Relaxed structures: Mg3Cu5

One point defect at a time was put into Mg3Cu5: Mg vacancy (next to 8 Cu and 4 Mg); Mg vacancy (next to 10 Cu and 2 Mg); Cu vacancy (site 2 of 4). The perfect cell has 32 atoms. Its lattice was held, and the atoms relaxed.

A neutral Mg vacancy (next to 8 Cu and 4 Mg) in Mg3Cu5 (C222), 32-atom cell, relaxed in PBEsol (VASP):
{"group": "F222", "cell": {"a": 10.563, "b": 10.649, "c": 15.794}, "sites": [["Cu", "4c", 0.25, 0.25, 0.25], ["Cu", "4d", 0.25, 0.25, 0.75], ["Cu", "8e", 0.2467, 0, 0.5], ["Cu", "8f", 0, 0.2427, 0.5], ["Cu", "8g", 0, 0, 0.2442], ["Cu", "8h", 0.25, 0.25, 0.0039], ["Cu", "8j", 0.0121, 0.25, 0.75], ["Cu", "16k", 0.1364, 0.1321, 0.6211], ["Cu", "16k", 0.1374, 0.1277, 0.1254], ["Mg", "4b", 0, 0, 0.5], ["Mg", "8i", 0.25, 0.0092, 0.75], ["Mg", "16k", 0.1081, 0.1193, 0.8895], ["Mg", "16k", 0.1154, 0.1323, 0.3707]]}

A neutral Mg vacancy (next to 10 Cu and 2 Mg) in Mg3Cu5 (C222), 32-atom cell, relaxed in PBEsol (VASP):
31
Lattice="-5.2815 0 -5.3243 5.2815 0 -5.3243 -5.2815 -7.8969 0" pbc="T T T"
Mg -3.891 -5.785 -9.256
Mg -1.304 -1.979 -9.234
Cu -5.377 -7.804 -8.125
Cu -2.572 -3.914 -8.052
Cu -5.255 -3.936 -7.87
Cu -2.668 -0.012 -7.87
Cu 2.503 -0.031 -7.883
Mg -1.32 -5.923 -6.79
Cu -3.983 -5.981 -6.662
Cu -1.322 -2.148 -6.66
Mg -6.602 -5.923 -6.64
Mg -3.961 -1.974 -6.647
Mg 2.229 -3.458 -5.737
Mg 0.412 -0.491 -5.737
Mg -10.403 -7.835 -5.345
Mg -2.8 -4.01 -5.345
Cu -2.451 -7.862 -5.205
Cu -0.19 -3.984 -5.205
Cu -5.449 -3.943 -5.241
Cu -2.474 -0.006 -5.241
Cu -6.602 -5.923 -4.018
Cu -1.32 -5.923 -3.987
Mg -4.032 -6.061 -3.931
Mg -1.337 -1.969 -3.91
Cu 1.32 -1.974 -3.821
Cu -3.961 -1.974 -3.7
Cu -2.546 -4.041 -2.801
Cu -0.069 -0.034 -2.727
Cu -5.144 -3.917 -2.558
Cu -3.939 -5.864 -1.338
Cu -1.319 -1.8 -1.336

A neutral Cu vacancy (site 2 of 4) in Mg3Cu5 (C222), 32-atom cell, relaxed in PBEsol (VASP):
31
Lattice="-5.2815 0 -5.3243 5.2815 0 -5.3243 -5.2815 -7.8969 0" pbc="T T T"
Mg -1.32 -1.974 -9.208
Mg -3.961 -5.923 -8.821
Cu -7.916 -7.86 -7.957
Cu -0.007 -3.985 -7.957
Cu -2.573 -3.855 -8.013
Cu -0.068 -0.093 -8.013
Mg -1.442 -5.995 -6.833
Mg -6.48 -5.85 -6.833
Mg 1.308 -2.021 -6.799
Mg -3.949 -1.928 -6.799
Cu -1.32 -1.974 -6.61
Mg -5.207 -7.86 -5.386
Mg -2.715 -3.985 -5.386
Mg -10.495 -7.828 -5.303
Cu -7.868 -7.82 -5.332
Cu -0.054 -4.026 -5.332
Mg 2.573 -4.018 -5.303
Cu -5.349 -3.866 -5.27
Cu 2.708 -0.082 -5.27
Cu -6.6 -5.926 -4.086
Cu -1.322 -5.92 -4.086
Cu -3.961 -1.986 -4.071
Cu 1.32 -1.962 -4.071
Mg -1.32 -1.974 -3.934
Mg -3.961 -5.923 -3.827
Cu -2.621 -3.942 -2.691
Cu 0 -3.813 -2.7
Cu -2.641 -0.135 -2.7
Cu -0.02 -0.006 -2.691
Cu -1.32 -1.974 -1.294
Cu -3.961 -5.923 -1.25
